Relaxed structures: AgGaS2

In AgGaS2, a fraction x of the S atoms was replaced by Se. Every composition used one cell of 8 atoms with 4 of these sites, and the atoms and the lattice relaxed.

Ag2Ga2SeS3 (C2), relaxed in PBEsol (GPAW) (doubtful):
{"group": "C2", "cell": {"a": 12.113, "b": 5.683, "c": 5.776, "beta": 117.88}, "sites": [["Ag", "4c", 0.1344, 0.0154, 0.8679], ["Ga", "4c", 0.1258, 0.4994, 0.3793], ["S", "2b", 0, 0.2807, 0.5], ["S", "4c", 0.2484, 0.2482, 0.281], ["Se", "2a", 0, 0.7374, 0]]}

Ag2Ga2Se3S (C2), relaxed in PBEsol (GPAW):
{"group": "C2", "cell": {"a": 12.377, "b": 5.918, "c": 5.8, "beta": 117.93}, "sites": [["Ag", "4c", 0.1135, 0.006, 0.8206], ["Ga", "4c", 0.1252, 0.506, 0.3747], ["S", "2b", 0, 0.7089, 0.5], ["Se", "2a", 0, 0.2706, 0], ["Se", "4c", 0.2416, 0.7702, 0.2586]]}
